Trigonal B2CSe from first principles

The starting structure is that of InP (F-43m), with In replaced by B and P replaced by equal parts of C and Se in one ordered arrangement.

How was it computed?
VASP relaxed the cell in rev-vdW-DF2, with PBE PAW potentials (B, C, Se), a 520 eV cutoff, Gaussian smearing of 0.02 eV. That geometry also served for the hybrid HSE06@PBE (GPAW) and LAK (VASP).

Computing times, on virtual CPUs of a shared server
Method | k-points | One run
rev-vdW-DF2 (VASP) | 11×11×11 | not given
LAK (VASP) | 11×11×11 | not given
HSE06@PBE (GPAW) | 6×6×6 | 3.3 min on 2 CPUs
One run is the wall time to compute the 4-atom cell from scratch, at fixed geometry with those k-points, plus any analysis of its bands, orbitals and charges, which differs between methods.

The formation energy's elemental references include diamond-cubic C. In LAK, the conduction edge lies off the points of symmetry and was only roughly located, which at times puts the electron mass 10% or more off.

Where are the atoms?
The crystal is trigonal (R3m). Its primitive cell in POSCAR format:
B2CSe
1.0
-1.4843 2.5709 0
-1.4843 -2.5709 0
0 -1.7139 5.8869
B C Se
2 1 1
Direct
0.0364 0.9636 0.1093
0.471 0.529 0.413
0.3791 0.6209 0.1374
0.8634 0.1366 0.5903

What is known of its stability?
In rev-vdW-DF2 it is unstable against its elements.

What does the calculation predict?
Band gap (eV): rev-vdW-DF2 gives 0.52, HSE06@PBE gives 1.32, LAK gives 1.05
Formation energy (eV/atom): rev-vdW-DF2 gives 0.222
Volume per atom (Å³): rev-vdW-DF2 gives 11.23
Harmonic-mean electron mass (m_e): LAK gives 0.520
Harmonic-mean hole mass (m_e): rev-vdW-DF2 gives 0.36, LAK gives 0.35

In rev-vdW-DF2 the gap is indirect; the valence edge is mainly Se p and B p; the conduction edge is mainly B p.